Relaxed structures: WP2

Shear strain was applied to WP2 between [100] and [010]. The strain is the decrease of the right angle between them, in hundredths of a radian. Only the atoms relaxed in the strained cells.

WP2 (C2/m), +1.8% shear strain between [100] and [010], relaxed in r2SCAN:
{"group": "P-1", "cell": {"a": 3.19, "b": 4.504, "c": 6.736, "alpha": 80.72, "beta": 76.4, "gamma": 70.3}, "sites": [["P", "2i", 0.1415, 0.2483, 0.4749], ["P", "2i", 0.4006, 0.2992, 0.9009], ["W", "2i", 0.1568, 0.8906, 0.7933]]}

WP2 (C2/m), +1.8% shear strain between [100] and [010], relaxed in PBEsol:
{"group": "P-1", "cell": {"a": 3.148, "b": 4.485, "c": 6.713, "alpha": 80.75, "beta": 76.53, "gamma": 70.49}, "sites": [["P", "2i", 0.1421, 0.2475, 0.4754], ["P", "2i", 0.3998, 0.303, 0.8994], ["W", "2i", 0.1564, 0.8908, 0.7938]]}

WP2 (C2/m), +3.6% shear strain between [100] and [010], relaxed in r2SCAN:
{"group": "P-1", "cell": {"a": 3.19, "b": 4.478, "c": 6.734, "alpha": 80.93, "beta": 76.48, "gamma": 71.21}, "sites": [["P", "2i", 0.1444, 0.2484, 0.4749], ["P", "2i", 0.4012, 0.2992, 0.9009], ["W", "2i", 0.1557, 0.8903, 0.7933]]}

WP2 (C2/m), +3.6% shear strain between [100] and [010], relaxed in PBEsol:
{"group": "P-1", "cell": {"a": 3.148, "b": 4.459, "c": 6.71, "alpha": 80.96, "beta": 76.62, "gamma": 71.4}, "sites": [["P", "2i", 0.1455, 0.2476, 0.4754], ["P", "2i", 0.4009, 0.303, 0.8994], ["W", "2i", 0.1552, 0.8905, 0.7938]]}

WP2 (C2/m), +5.4% shear strain between [100] and [010], relaxed in r2SCAN:
{"group": "P-1", "cell": {"a": 3.191, "b": 4.451, "c": 6.731, "alpha": 81.13, "beta": 76.57, "gamma": 72.12}, "sites": [["P", "2i", 0.1472, 0.2486, 0.475], ["P", "2i", 0.4018, 0.2993, 0.9011], ["W", "2i", 0.1548, 0.8899, 0.7933]]}

WP2 (C2/m), +5.4% shear strain between [100] and [010], relaxed in PBEsol:
{"group": "P-1", "cell": {"a": 3.149, "b": 4.433, "c": 6.708, "alpha": 81.16, "beta": 76.7, "gamma": 72.32}, "sites": [["P", "2i", 0.1489, 0.2478, 0.4755], ["P", "2i", 0.402, 0.303, 0.8995], ["W", "2i", 0.1542, 0.8901, 0.7938]]}
